Relaxed structures: Al5GaAs6

In Al5GaAs6, every As atom was replaced by N, P or Sb. Each began in the structure of Al5GaAs6, and the atoms and the lattice relaxed within its symmetry.

Al5GaSb6 (P31m), relaxed in PBE:
{"group": "P31m", "cell": {"a": 7.599, "c": 7.224}, "sites": [["Al", "2b", "1/3", "2/3", 0.4999], ["Al", "3c", 0, 0.3332, 0.0003], ["Ga", "1a", 0, 0, 0.4996], ["Sb", "1a", 0, 0, 0.1259], ["Sb", "2b", "1/3", "2/3", 0.1259], ["Sb", "3c", 0, 0.3329, 0.626]]}

Al5GaP6 (P31m), held on the lattice of Al5GaAs6, relaxed in PBE:
{"group": "P31m", "cell": {"a": 7.003, "c": 6.648}, "sites": [["Al", "2b", "1/3", "2/3", 0.5004], ["Al", "3c", 0, 0.3337, 0.0008], ["Ga", "1a", 0, 0, 0.4999], ["P", "1a", 0, 0, 0.1232], ["P", "2b", "1/3", "2/3", 0.1258], ["P", "3c", 0, 0.3348, 0.626]]}
